Relaxed structures: Pd3Cu3Ga2

In Pd3Cu3Ga2, every Pd atom was replaced by Ag or Au. Each began in the structure of Pd3Cu3Ga2, and the atoms and the lattice relaxed within its symmetry.

Pd3Cu3Ga2 (Pmmm), relaxed in PBEsol (our DFT code):
{"group": "Pmmm", "cell": {"a": 3.812, "b": 3.882, "c": 7.135}, "sites": [["Cu", "1h", 0.5, 0.5, 0.5], ["Cu", "2r", 0, 0.5, 0.2558], ["Ga", "2s", 0.5, 0, 0.2491], ["Pd", "1a", 0, 0, 0], ["Pd", "1c", 0, 0, 0.5], ["Pd", "1f", 0.5, 0.5, 0]]}

Pd3Cu3Ga2 (Pmmm), relaxed in BEEF-vdW (VASP):
{"group": "Pmmm", "cell": {"a": 3.902, "b": 3.987, "c": 7.317}, "sites": [["Cu", "1h", 0.5, 0.5, 0.5], ["Cu", "2r", 0, 0.5, 0.2557], ["Ga", "2s", 0.5, 0, 0.2483], ["Pd", "1a", 0, 0, 0], ["Pd", "1c", 0, 0, 0.5], ["Pd", "1f", 0.5, 0.5, 0]]}

Pd3Cu3Ga2 (Pmmm), relaxed in r2SCAN+SOC (our DFT code):
{"group": "Pmmm", "cell": {"a": 3.832, "b": 3.911, "c": 7.154}, "sites": [["Cu", "1h", 0.5, 0.5, 0.5], ["Cu", "2r", 0, 0.5, 0.2562], ["Ga", "2s", 0.5, 0, 0.249], ["Pd", "1a", 0, 0, 0], ["Pd", "1c", 0, 0, 0.5], ["Pd", "1f", 0.5, 0.5, 0]]}

Pd3Cu3Ga2 (Pmmm), relaxed in HSE06 (our DFT code):
{"group": "Pmmm", "cell": {"a": 3.849, "b": 3.952, "c": 7.168}, "sites": [["Cu", "1h", 0.5, 0.5, 0.5], ["Cu", "2r", 0, 0.5, 0.2552], ["Ga", "2s", 0.5, 0, 0.2459], ["Pd", "1a", 0, 0, 0], ["Pd", "1c", 0, 0, 0.5], ["Pd", "1f", 0.5, 0.5, 0]]}

Pd3Cu3Ga2 (Pmmm), relaxed in LDA (SIESTA):
{"group": "Pmmm", "cell": {"a": 3.779, "b": 3.847, "c": 7.062}, "sites": [["Cu", "1h", 0.5, 0.5, 0.5], ["Cu", "2r", 0, 0.5, 0.2566], ["Ga", "2s", 0.5, 0, 0.2495], ["Pd", "1a", 0, 0, 0], ["Pd", "1c", 0, 0, 0.5], ["Pd", "1f", 0.5, 0.5, 0]]}

Ag3Cu3Ga2 (Pmmm), relaxed in PBEsol (our DFT code):
{"group": "Pmmm", "cell": {"a": 3.69, "b": 3.96, "c": 7.814}, "sites": [["Ag", "1a", 0, 0, 0], ["Ag", "1c", 0, 0, 0.5], ["Ag", "1f", 0.5, 0.5, 0], ["Cu", "1h", 0.5, 0.5, 0.5], ["Cu", "2s", 0.5, 0, 0.2574], ["Ga", "2r", 0, 0.5, 0.2621]]}

Ag3Cu3Ga2 (Pmmm), relaxed in BEEF-vdW (VASP):
{"group": "Pmmm", "cell": {"a": 3.695, "b": 4.139, "c": 8.207}, "sites": [["Ag", "1a", 0, 0, 0], ["Ag", "1c", 0, 0, 0.5], ["Ag", "1f", 0.5, 0.5, 0], ["Cu", "1h", 0.5, 0.5, 0.5], ["Cu", "2s", 0.5, 0, 0.2562], ["Ga", "2r", 0, 0.5, 0.2639]]}

Ag3Cu3Ga2 (Pmmm), relaxed in r2SCAN+SOC (our DFT code):
{"group": "Pmmm", "cell": {"a": 3.658, "b": 4.011, "c": 7.951}, "sites": [["Ag", "1a", 0, 0, 0], ["Ag", "1c", 0, 0, 0.5], ["Ag", "1f", 0.5, 0.5, 0], ["Cu", "1h", 0.5, 0.5, 0.5], ["Cu", "2s", 0.5, 0, 0.2572], ["Ga", "2r", 0, 0.5, 0.2636]]}

Ag3Cu3Ga2 (Pmmm), relaxed in LDA (SIESTA):
{"group": "Pmmm", "cell": {"a": 3.63, "b": 3.937, "c": 7.767}, "sites": [["Ag", "1a", 0, 0, 0], ["Ag", "1c", 0, 0, 0.5], ["Ag", "1f", 0.5, 0.5, 0], ["Cu", "1h", 0.5, 0.5, 0.5], ["Cu", "2s", 0.5, 0, 0.2577], ["Ga", "2r", 0, 0.5, 0.2619]]}

Au3Cu3Ga2 (Pmmm), unstable to distortion according to a learned potential, relaxed in PBEsol (our DFT code):
{"group": "Pmmm", "cell": {"a": 3.912, "b": 3.948, "c": 7.475}, "sites": [["Au", "1a", 0, 0, 0], ["Au", "1c", 0, 0, 0.5], ["Au", "1f", 0.5, 0.5, 0], ["Cu", "1h", 0.5, 0.5, 0.5], ["Cu", "2s", 0.5, 0, 0.2603], ["Ga", "2r", 0, 0.5, 0.2605]]}

Au3Cu3Ga2 (Pmmm), unstable to distortion according to a learned potential, relaxed in BEEF-vdW (VASP):
{"group": "Pmmm", "cell": {"a": 4.037, "b": 4.091, "c": 7.601}, "sites": [["Au", "1a", 0, 0, 0], ["Au", "1c", 0, 0, 0.5], ["Au", "1f", 0.5, 0.5, 0], ["Cu", "1h", 0.5, 0.5, 0.5], ["Cu", "2s", 0.5, 0, 0.2604], ["Ga", "2r", 0, 0.5, 0.2607]]}

Au3Cu3Ga2 (Pmmm), unstable to distortion according to a learned potential, relaxed in r2SCAN+SOC (our DFT code):
{"group": "Pmmm", "cell": {"a": 3.94, "b": 3.957, "c": 7.498}, "sites": [["Au", "1a", 0, 0, 0], ["Au", "1c", 0, 0, 0.5], ["Au", "1f", 0.5, 0.5, 0], ["Cu", "1h", 0.5, 0.5, 0.5], ["Cu", "2s", 0.5, 0, 0.2607], ["Ga", "2r", 0, 0.5, 0.2603]]}

Au3Cu3Ga2 (Pmmm), unstable to distortion according to a learned potential, relaxed in HSE06 (our DFT code) (doubtful: it relaxed to a cell whose proportions differ from the given one's by over 8%):
{"group": "Pmmm", "cell": {"a": 4.127, "b": 4.157, "c": 6.969}, "sites": [["Au", "1a", 0, 0, 0], ["Au", "1c", 0, 0, 0.5], ["Au", "1f", 0.5, 0.5, 0], ["Cu", "1h", 0.5, 0.5, 0.5], ["Cu", "2s", 0.5, 0, 0.259], ["Ga", "2r", 0, 0.5, 0.2577]]}

Au3Cu3Ga2 (Pmmm), unstable to distortion according to a learned potential, relaxed in LDA (SIESTA):
{"group": "Pmmm", "cell": {"a": 3.916, "b": 3.965, "c": 7.303}, "sites": [["Au", "1a", 0, 0, 0], ["Au", "1c", 0, 0, 0.5], ["Au", "1f", 0.5, 0.5, 0], ["Cu", "1h", 0.5, 0.5, 0.5], ["Cu", "2s", 0.5, 0, 0.2616], ["Ga", "2r", 0, 0.5, 0.2605]]}

Ag3Cu3Ga2 (Pmmm), held on the lattice of Pd3Cu3Ga2, relaxed in r2SCAN (our DFT code):
{"group": "Pmmm", "cell": {"a": 3.832, "b": 3.912, "c": 7.154}, "sites": [["Ag", "1a", 0, 0, 0], ["Ag", "1c", 0, 0, 0.5], ["Ag", "1f", 0.5, 0.5, 0], ["Cu", "1h", 0.5, 0.5, 0.5], ["Cu", "2r", 0, 0.5, 0.2615], ["Ga", "2s", 0.5, 0, 0.2607]]}

Ag3Cu3Ga2 (Pmmm), held on the lattice of Pd3Cu3Ga2, relaxed in PBEsol (our DFT code):
{"group": "Pmmm", "cell": {"a": 3.812, "b": 3.882, "c": 7.135}, "sites": [["Ag", "1a", 0, 0, 0], ["Ag", "1c", 0, 0, 0.5], ["Ag", "1f", 0.5, 0.5, 0], ["Cu", "1h", 0.5, 0.5, 0.5], ["Cu", "2r", 0, 0.5, 0.2608], ["Ga", "2s", 0.5, 0, 0.2599]]}

Ag3Cu3Ga2 (Pmmm), held on the lattice of Pd3Cu3Ga2, relaxed in BEEF-vdW (VASP):
{"group": "Pmmm", "cell": {"a": 3.902, "b": 3.986, "c": 7.318}, "sites": [["Ag", "1a", 0, 0, 0], ["Ag", "1c", 0, 0, 0.5], ["Ag", "1f", 0.5, 0.5, 0], ["Cu", "1h", 0.5, 0.5, 0.5], ["Cu", "2r", 0, 0.5, 0.2611], ["Ga", "2s", 0.5, 0, 0.2605]]}

Ag3Cu3Ga2 (Pmmm), held on the lattice of Pd3Cu3Ga2, relaxed in r2SCAN+SOC (our DFT code):
{"group": "Pmmm", "cell": {"a": 3.832, "b": 3.91, "c": 7.154}, "sites": [["Ag", "1a", 0, 0, 0], ["Ag", "1c", 0, 0, 0.5], ["Ag", "1f", 0.5, 0.5, 0], ["Cu", "1h", 0.5, 0.5, 0.5], ["Cu", "2r", 0, 0.5, 0.2615], ["Ga", "2s", 0.5, 0, 0.2607]]}

Ag3Cu3Ga2 (Pmmm), held on the lattice of Pd3Cu3Ga2, relaxed in LDA (SIESTA):
{"group": "Pmmm", "cell": {"a": 3.779, "b": 3.847, "c": 7.062}, "sites": [["Ag", "1a", 0, 0, 0], ["Ag", "1c", 0, 0, 0.5], ["Ag", "1f", 0.5, 0.5, 0], ["Cu", "1h", 0.5, 0.5, 0.5], ["Cu", "2r", 0, 0.5, 0.2618], ["Ga", "2s", 0.5, 0, 0.2596]]}
